Relaxed structures: Ba4PtSI2

In Ba4PtSI2, every S atom was replaced by O, Se or Te. Each began in the structure of Ba4PtSI2, and the atoms and the lattice relaxed within its symmetry.

Ba4PtSI2 (P2/m), relaxed in PBEsol (VASP):
{"group": "P2/m", "cell": {"a": 7.961, "b": 4.494, "c": 8.596, "beta": 106.07}, "sites": [["Ba", "2m", 0.2558, 0, 0.7994], ["Ba", "2n", 0.2337, 0.5, 0.2045], ["I", "1f", 0, 0.5, 0.5], ["I", "1g", 0.5, 0, 0.5], ["Pt", "1a", 0, 0, 0], ["S", "1e", 0.5, 0.5, 0]]}

Ba4PtOI2 (P2/m), unstable to distortion according to a learned potential, relaxed in PBEsol (VASP):
{"group": "P2/m", "cell": {"a": 7.299, "b": 4.419, "c": 8.6, "beta": 106.29}, "sites": [["Ba", "2m", 0.273, 0, 0.8097], ["Ba", "2n", 0.2728, 0.5, 0.1873], ["I", "1f", 0, 0.5, 0.5], ["I", "1g", 0.5, 0, 0.5], ["O", "1e", 0.5, 0.5, 0], ["Pt", "1a", 0, 0, 0]]}

Ba4PtSeI2 (P2/m), relaxed in PBEsol (VASP):
{"group": "P2/m", "cell": {"a": 8.141, "b": 4.537, "c": 8.595, "beta": 106.13}, "sites": [["Ba", "2m", 0.2467, 0, 0.7954], ["Ba", "2n", 0.2275, 0.5, 0.2066], ["I", "1f", 0, 0.5, 0.5], ["I", "1g", 0.5, 0, 0.5], ["Pt", "1a", 0, 0, 0], ["Se", "1e", 0.5, 0.5, 0]]}

Ba4PtTeI2 (P2/m), relaxed in PBEsol (VASP):
{"group": "P2/m", "cell": {"a": 8.435, "b": 4.628, "c": 8.614, "beta": 106.67}, "sites": [["Ba", "2m", 0.2306, 0, 0.7903], ["Ba", "2n", 0.2196, 0.5, 0.2109], ["I", "1f", 0, 0.5, 0.5], ["I", "1g", 0.5, 0, 0.5], ["Pt", "1a", 0, 0, 0], ["Te", "1e", 0.5, 0.5, 0]]}

Ba4PtSeI2 (P2/m), held on the lattice of Ba4PtSI2, relaxed in r2SCAN (VASP):
{"group": "P2/m", "cell": {"a": 8.085, "b": 4.616, "c": 8.763, "beta": 105.84}, "sites": [["Ba", "2m", 0.2444, 0, 0.7985], ["Ba", "2n", 0.2299, 0.5, 0.2077], ["I", "1f", 0, 0.5, 0.5], ["I", "1g", 0.5, 0, 0.5], ["Pt", "1a", 0, 0, 0], ["Se", "1e", 0.5, 0.5, 0]]}

Ba4PtSeI2 (P2/m), held on the lattice of Ba4PtSI2, relaxed in PBEsol (VASP):
{"group": "P2/m", "cell": {"a": 7.961, "b": 4.494, "c": 8.597, "beta": 106.08}, "sites": [["Ba", "2m", 0.2478, 0, 0.7924], ["Ba", "2n", 0.2293, 0.5, 0.2083], ["I", "1f", 0, 0.5, 0.5], ["I", "1g", 0.5, 0, 0.5], ["Pt", "1a", 0, 0, 0], ["Se", "1e", 0.5, 0.5, 0]]}
